Relaxed structures: LaSn3

In LaSn3, every La atom was replaced by Y or Au. Each began in the structure of LaSn3, and the atoms and the lattice relaxed within its symmetry.

LaSn3 (Pm-3m), relaxed in PBEsol+D3 (GPAW):
{"group": "Pm-3m", "cell": {"a": 4.689}, "sites": [["La", "1a", 0, 0, 0], ["Sn", "3c", 0, 0.5, 0.5]]}

LaSn3 (Pm-3m), relaxed in PBEsol (SIESTA):
{"group": "Pm-3m", "cell": {"a": 4.76}, "sites": [["La", "1a", 0, 0, 0], ["Sn", "3c", 0, 0.5, 0.5]]}

YSn3 (Pm-3m), relaxed in PBE (VASP):
{"group": "Pm-3m", "cell": {"a": 4.724}, "sites": [["Sn", "3c", 0, 0.5, 0.5], ["Y", "1a", 0, 0, 0]]}

AuSn3 (Pm-3m), unstable to distortion according to a learned potential, relaxed in PBE (VASP):
{"group": "Pm-3m", "cell": {"a": 4.645}, "sites": [["Au", "1a", 0, 0, 0], ["Sn", "3c", 0, 0.5, 0.5]]}

AuSn3 (Pm-3m), unstable to distortion according to a learned potential, relaxed in PBEsol+D3 (GPAW):
{"group": "Pm-3m", "cell": {"a": 4.526}, "sites": [["Au", "1a", 0, 0, 0], ["Sn", "3c", 0, 0.5, 0.5]]}

AuSn3 (Pm-3m), unstable to distortion according to a learned potential, relaxed in r2SCAN (GPAW):
{"group": "Pm-3m", "cell": {"a": 4.606}, "sites": [["Au", "1a", 0, 0, 0], ["Sn", "3c", 0, 0.5, 0.5]]}

AuSn3 (Pm-3m), unstable to distortion according to a learned potential, relaxed in PBEsol (SIESTA):
{"group": "Pm-3m", "cell": {"a": 4.575}, "sites": [["Au", "1a", 0, 0, 0], ["Sn", "3c", 0, 0.5, 0.5]]}
